CsKTiF6 (P312)

This crystal was derived from CsInZrF6 (C2) by replacing In by K, then replacing Zr by Ti.

Our DFT code relaxed the cell in r2SCAN, with our DFT code's soft PAW datasets, plane waves to 500 eV, Gaussian smearing of 0.02 eV. That geometry also served for the hybrid HSE06 (our DFT code). A copy was also relaxed with PBEsol (our DFT code).

Computing times, on virtual CPUs of a shared AMD EPYC server
Method | k-points | One run
r2SCAN (our DFT code) | 5×5×5 | 35 s on 1 CPU
PBEsol (our DFT code) | 5×5×5 | 26 s on 1 CPU
r2SCAN+D3(BJ) (our DFT code) | 5×5×5 | 72 s on 1 CPU
MS-PBEl (VASP) | 5×5×5 | not given
HSE06 (our DFT code) | 3×3×3 | 44 s on 1 CPU
HSE06+BSE (VASP) | 4×4×3 | not given
One run is the wall time to compute the 9-atom cell from scratch, at fixed geometry with those k-points, plus any analysis of its bands, orbitals and charges, which differs between methods. The time of a method with +BSE in its name includes its semilocal bands and screening, but not the run whose gap it borrows.

Band gap (eV): r2SCAN gives 5.58, HSE06 gives 7.23, PBEsol gives 5.10
Formation energy (eV/atom): r2SCAN gives −3.499, PBEsol gives −3.271
Volume per atom (Å³): r2SCAN gives 21.73, PBEsol gives 21.53
Bulk modulus (GPa): PBEsol gives 17
Long-wavelength refractive index: r2SCAN gives 1.40, PBEsol gives 1.43
Shear modulus (GPa): PBEsol gives 7

In r2SCAN the gap is direct; the valence edge is mainly F p; the conduction edge is mainly Ti d. MS-PBEl in the program VASP disagrees on the volume per atom, giving 23.56 Å³. The hybrid M06-2X in the program VASP has no result, as it failed a test of convergence. Excitons were added by the Bethe-Salpeter equation (HSE06+BSE, in VASP), on PBEsol bands moved rigidly to the gap of HSE06. In tests, such excitons' binding energies lay up to 35% above those of published calculations. The ions are held still. In a polar crystal their screening weakens the real binding, at times severalfold if it is well under 1 eV. The equation's k-mesh and limited bands can put its refractive index 5% off, or 10% near the absorption edge. HSE06's gap is often 1 to 3 eV too narrow in a wide-gap crystal, and about 1 eV in a thin film, which puts the excitons too low by as much, and an index up to 15% too high. In HSE06+BSE, the lowest direct exciton's binding energy is 4.12 eV, the lowest bright exciton's energy is 4.20 eV and the mean refractive index at 589 nm is 1.53. The binding energy counts from the smallest direct gap, and that exciton is dark or weak.

At 0 K, r2SCAN finds it unstable, with imaginary vibration at the zone centre (down to 29i cm⁻¹).

The crystal is trigonal (P312). Its primitive cell in fractional coordinates:
a, b, c = 6.255, 6.255, 5.773 Å; α, β, γ = 90°, 90°, 120°
F 0.5765 0.6617 0.3146
F 0.3383 0.4235 0.6854
F 0.3383 0.9166 0.3146
F 0.0834 0.6617 0.6854
F 0.0834 0.4235 0.3146
F 0.5765 0.9166 0.6854
Ti 0.3327 0.6673 0.5
K 0.666 0.334 0.5
Cs 0.9994 0.0006 0

Cs has 6 F at 3.03 Å; K has 6 F at 2.61 Å; Ti has 6 F at 1.88 Å.